Computed properties of YScGa2N4 (I-4)

This crystal was modelled from YInGa2N4 (I-4; itself made from InAlN2 by substitution) by replacing In by Sc.

Method
Structure relaxed by r2SCAN in the program VASP. Also run on that structure: PBEsol+SOC (GPAW). Relaxed separately: PBEsol (Quantum ESPRESSO) and the machine-learned potential PET-OMat-S+D3(BJ).

Computing times, on virtual CPUs of a shared Intel Xeon server
Method | k-points | One run
r2SCAN (VASP) | 8×8×8 | not given
PBEsol (Quantum ESPRESSO) | 8×8×8 | 3.9 min on 8 CPUs
PBEsol+SOC (GPAW) | 8×8×8 | not given
SCAN (VASP) | 8×8×8 | not given
PET-OMat-S+D3(BJ) | n/a | under 1 s on 1 CPU
One run is the wall time to compute the 8-atom cell from scratch, at fixed geometry with those k-points, plus any analysis of its bands, orbitals and charges, which differs between methods.

Structure
data_YScGa2N4
_symmetry_space_group_name_H-M 'I-4'
_symmetry_Int_Tables_number 82
_cell_length_a 4.873
_cell_length_b 4.873
_cell_length_c 9.224
_cell_angle_alpha 90
_cell_angle_beta 90
_cell_angle_gamma 90
loop_
_atom_site_label
_atom_site_fract_x
_atom_site_fract_y
_atom_site_fract_z
N1 0.2156 0.2631 0.1189
Ga1 0 0.5 0.25
Ga2 0 0 0
Y1 0.5 0 0.25
Sc1 0 0 0.5

Y has 4 N at 2.24 Å; Sc has 4 N at 2.11 Å; Ga has 4 N at 1.97 to 1.99 Å.

Properties
Property | Method and value
Band gap (eV) | r2SCAN gives 2.92, PBEsol gives 2.49, PBEsol+SOC gives 2.44
Formation energy (eV/atom) | r2SCAN gives −1.139, PBEsol gives −1.047, PET-OMat-S+D3(BJ) gives −1.062
Volume per atom (Å³) | r2SCAN gives 13.69, PBEsol gives 13.50, PET-OMat-S+D3(BJ) gives 13.65
Bulk modulus (GPa) | PET-OMat-S+D3(BJ) gives 141
Harmonic-mean electron mass (m_e) | r2SCAN gives 0.574
Harmonic-mean hole mass (m_e) | r2SCAN gives 1.92

In r2SCAN the gap is indirect; the valence edge is mainly N p.

Stability
At 0 K, PET-OMat-S+D3(BJ) finds no imaginary vibration in a supercell of 64 atoms.